Magnetic moments of Rb6Mn2O5 (C2/m)

The starting structure is that of Rb4K2Fe2O5 (C2/m), with Fe replaced by Mn, and K replaced by Rb.

VASP relaxed the atoms and the lattice in PBE+U, with PBE PAW potentials (O, Mn_pv, Rb_sv), a 520 eV cutoff, Gaussian smearing of 0.05 eV, U = 3.9 eV on Mn d and 4×4×3 k-points along the computed cell's own vectors. r2SCAN was run once at that geometry, with no U, from the same starting spins. The spins are collinear and spin–orbit coupling is left out, so no moment has an orbital part. An atom's moment is the part within a sphere round it, so the atoms' moments needn't add up to the cell's. In a test, such moments on V to Ni lay typically 0.2 to 0.4 μB from measured ordered moments. In a test, a search of spin orders like the one below ended with antiparallel spins for three in four known antiferromagnets, and with parallel ones for seven in eight ferromagnets.

Computing times, on virtual CPUs of a shared Intel Xeon server
Method | k-points | Work | Runs | Total CPU time
PBE+U (VASP) | 4×4×3 | 1 cell of 13 atoms, relaxed | 8 | 2.1 h
r2SCAN (VASP) | 4×4×3 | 1 cell of 13 atoms, fixed geometry | 1 | 22 min
A total includes any relaxation, mostly from another method's geometry, and further runs for band edges, spin states, other properties or references, whose cells and meshes can differ.

The PBE+U formation energy is against the pure elements, each relaxed by the same method but with no U on Mn. It includes the fitted corrections of Wang et al. (2021) that the Materials Project uses: −0.687 eV for each O and −1.668 eV for each Mn. In a test on known compounds, such values lay typically 0.05 eV per atom from measured enthalpies, and over 0.18 in one case of ten. It doesn't show whether the crystal is stable against other compounds.

The crystal is monoclinic (C2/m). Its 13-atom cell in extended XYZ format, in Å:
13
Lattice="3.5613 -6.2422 0.0527 3.5613 6.2422 0.0527 0.0935 0 7.145" pbc="T T T"
O 0.047 0 3.572
O 4.923 1.697 1.673
O 2.294 -1.697 5.578
O 2.294 1.697 5.578
O 4.923 -1.697 1.673
Mn 5.7 0 2.299
Mn 1.516 0 4.951
Rb 3.561 -3.465 0.053
Rb 3.561 3.465 0.053
Rb 3.608 -3.324 3.625
Rb 3.608 3.324 3.625
Rb 2.494 0 1.401
Rb 4.722 0 5.849

Spin moments in μB, in the same order of atoms:
PBE+U: 0.00 0.02 −0.02 −0.02 0.02 4.42 −4.42 0.00 0.00 0.00 0.00 0.00 0.00
r2SCAN: 0.00 0.06 −0.06 −0.06 0.06 4.25 −4.25 0.00 0.00 0.00 0.00 0.00 0.00

Net spin moment of the 13-atom cell: PBE+U gives 0.00 μB, r2SCAN gives 0.00 μB
Formation energy: PBE+U gives −1.474 eV/atom
Volume: PBE+U gives 24.43 Å³ per atom

In PBE+U the state given has antiparallel spins that cancel, and a gap at the computed k-points. Its spins started with sizes of 5 μB on Mn. The crystal was first relaxed from a start with parallel spins, and two other patterns of signs were then tried at that geometry. The lower lay 22 meV per atom of Mn below the first state, so it was relaxed in its turn and is the one given. The first had parallel spins, with a net moment of 9.99 μB for this cell. An order that wasn't tried may lie lower. The relaxation kept the symmetry of the atoms and their starting spins. Any distortions of under 0.02 Å were then averaged out.